Relaxed structures: ZrPdSn

Biaxial strain was applied to ZrPdSn in the (111) plane. Positive strain is tensile. The atoms and the rest of the lattice relaxed, so that the only stress is the imposed one.

ZrPdSn (F-43m), relaxed in SCAN0 (VASP):
{"group": "F-43m", "cell": {"a": 6.309}, "sites": [["Pd", "4c", 0.25, 0.25, 0.25], ["Sn", "4b", 0, 0, 0.5], ["Zr", "4a", 0, 0, 0]]}

ZrPdSn (F-43m), relaxed in optB88-vdW (SIESTA):
{"group": "F-43m", "cell": {"a": 6.4}, "sites": [["Pd", "4c", 0.25, 0.25, 0.25], ["Sn", "4b", 0, 0, 0.5], ["Zr", "4a", 0, 0, 0]]}

ZrPdSn (F-43m), -1% biaxial strain in the (111) plane, relaxed in r2SCAN (VASP):
{"group": "R3m", "cell": {"a": 4.453, "c": 11.102}, "sites": [["Pd", "3a", 0, 0, 0.2502], ["Sn", "3a", 0, 0, 0.499], ["Zr", "3a", 0, 0, 0.0008]]}

ZrPdSn (F-43m), -1% biaxial strain in the (111) plane, relaxed in PBEsol (Quantum ESPRESSO):
{"group": "R3m", "cell": {"a": 4.415, "c": 11.011}, "sites": [["Pd", "3a", 0, 0, 0.7498], ["Sn", "3a", 0, 0, 0.5011], ["Zr", "3a", 0, 0, 0.9991]]}

ZrPdSn (F-43m), -1% biaxial strain in the (111) plane, relaxed in HSE06 (VASP):
{"group": "R3m", "cell": {"a": 4.438, "c": 11.061}, "sites": [["Pd", "3a", 0, 0, 0.7498], ["Sn", "3a", 0, 0, 0.501], ["Zr", "3a", 0, 0, 0.9992]]}

ZrPdSn (F-43m), -1% biaxial strain in the (111) plane, relaxed in SCAN0 (VASP):
{"group": "R3m", "cell": {"a": 4.416, "c": 11.005}, "sites": [["Pd", "3a", 0, 0, 0.7497], ["Sn", "3a", 0, 0, 0.5011], ["Zr", "3a", 0, 0, 0.9992]]}

ZrPdSn (F-43m), -1% biaxial strain in the (111) plane, relaxed in optB88-vdW (SIESTA):
{"group": "R3m", "cell": {"a": 4.481, "c": 11.176}, "sites": [["Pd", "3a", 0, 0, 0.7497], ["Sn", "3a", 0, 0, 0.5012], ["Zr", "3a", 0, 0, 0.9991]]}

ZrPdSn (F-43m), +1% biaxial strain in the (111) plane, relaxed in r2SCAN (VASP):
{"group": "R3m", "cell": {"a": 4.543, "c": 10.937}, "sites": [["Pd", "3a", 0, 0, 0.7502], ["Sn", "3a", 0, 0, 0.499], ["Zr", "3a", 0, 0, 0.0008]]}

ZrPdSn (F-43m), +1% biaxial strain in the (111) plane, relaxed in PBEsol (Quantum ESPRESSO):
{"group": "R3m", "cell": {"a": 4.504, "c": 10.841}, "sites": [["Pd", "3a", 0, 0, 0.7502], ["Sn", "3a", 0, 0, 0.4989], ["Zr", "3a", 0, 0, 0.0009]]}

ZrPdSn (F-43m), +1% biaxial strain in the (111) plane, relaxed in HSE06 (VASP):
{"group": "R3m", "cell": {"a": 4.528, "c": 10.903}, "sites": [["Pd", "3a", 0, 0, 0.7502], ["Sn", "3a", 0, 0, 0.499], ["Zr", "3a", 0, 0, 0.0008]]}

ZrPdSn (F-43m), +1% biaxial strain in the (111) plane, relaxed in SCAN0 (VASP):
{"group": "R3m", "cell": {"a": 4.506, "c": 10.847}, "sites": [["Pd", "3a", 0, 0, 0.7503], ["Sn", "3a", 0, 0, 0.4989], ["Zr", "3a", 0, 0, 0.0008]]}

ZrPdSn (F-43m), +1% biaxial strain in the (111) plane, relaxed in optB88-vdW (SIESTA):
{"group": "R3m", "cell": {"a": 4.571, "c": 11.001}, "sites": [["Pd", "3a", 0, 0, 0.7503], ["Sn", "3a", 0, 0, 0.4988], ["Zr", "3a", 0, 0, 0.0009]]}

ZrPdSn (F-43m), +2% biaxial strain in the (111) plane, relaxed in r2SCAN (VASP):
{"group": "R3m", "cell": {"a": 4.588, "c": 10.859}, "sites": [["Pd", "3a", 0, 0, 0.7504], ["Sn", "3a", 0, 0, 0.4979], ["Zr", "3a", 0, 0, 0.0017]]}

ZrPdSn (F-43m), +2% biaxial strain in the (111) plane, relaxed in PBEsol (Quantum ESPRESSO):
{"group": "R3m", "cell": {"a": 4.549, "c": 10.761}, "sites": [["Pd", "3a", 0, 0, 0.2496], ["Sn", "3a", 0, 0, 0.5022], ["Zr", "3a", 0, 0, 0.9982]]}

ZrPdSn (F-43m), +2% biaxial strain in the (111) plane, relaxed in HSE06 (VASP):
{"group": "R3m", "cell": {"a": 4.572, "c": 10.827}, "sites": [["Pd", "3a", 0, 0, 0.7504], ["Sn", "3a", 0, 0, 0.4979], ["Zr", "3a", 0, 0, 0.0016]]}

ZrPdSn (F-43m), +2% biaxial strain in the (111) plane, relaxed in SCAN0 (VASP):
{"group": "R3m", "cell": {"a": 4.55, "c": 10.777}, "sites": [["Pd", "3a", 0, 0, 0.7504], ["Sn", "3a", 0, 0, 0.4981], ["Zr", "3a", 0, 0, 0.0015]]}

ZrPdSn (F-43m), +2% biaxial strain in the (111) plane, relaxed in optB88-vdW (SIESTA):
{"group": "R3m", "cell": {"a": 4.616, "c": 10.918}, "sites": [["Pd", "3a", 0, 0, 0.7505], ["Sn", "3a", 0, 0, 0.4976], ["Zr", "3a", 0, 0, 0.0019]]}

ZrPdSn (F-43m), +2% biaxial strain in the (111) plane, other dimensions held, relaxed in r2SCAN (VASP):
{"group": "R3m", "cell": {"a": 4.588, "c": 11.019}, "sites": [["Pd", "3a", 0, 0, 0.7503], ["Sn", "3a", 0, 0, 0.4989], ["Zr", "3a", 0, 0, 0.0009]]}

ZrPdSn (F-43m), +2% biaxial strain in the (111) plane, other dimensions held, relaxed in PBEsol (Quantum ESPRESSO):
{"group": "R3m", "cell": {"a": 4.549, "c": 10.924}, "sites": [["Pd", "3a", 0, 0, 0.2498], ["Sn", "3a", 0, 0, 0.5012], ["Zr", "3a", 0, 0, 0.9991]]}

ZrPdSn (F-43m), +2% biaxial strain in the (111) plane, other dimensions held, relaxed in HSE06 (VASP):
{"group": "R3m", "cell": {"a": 4.572, "c": 10.98}, "sites": [["Pd", "3a", 0, 0, 0.7503], ["Sn", "3a", 0, 0, 0.4989], ["Zr", "3a", 0, 0, 0.0009]]}

ZrPdSn (F-43m), +2% biaxial strain in the (111) plane, other dimensions held, relaxed in SCAN0 (VASP):
{"group": "R3m", "cell": {"a": 4.55, "c": 10.927}, "sites": [["Pd", "3a", 0, 0, 0.7503], ["Sn", "3a", 0, 0, 0.4989], ["Zr", "3a", 0, 0, 0.0008]]}

ZrPdSn (F-43m), +2% biaxial strain in the (111) plane, other dimensions held, relaxed in optB88-vdW (SIESTA):
{"group": "R3m", "cell": {"a": 4.616, "c": 11.086}, "sites": [["Pd", "3a", 0, 0, 0.7503], ["Sn", "3a", 0, 0, 0.4987], ["Zr", "3a", 0, 0, 0.001]]}
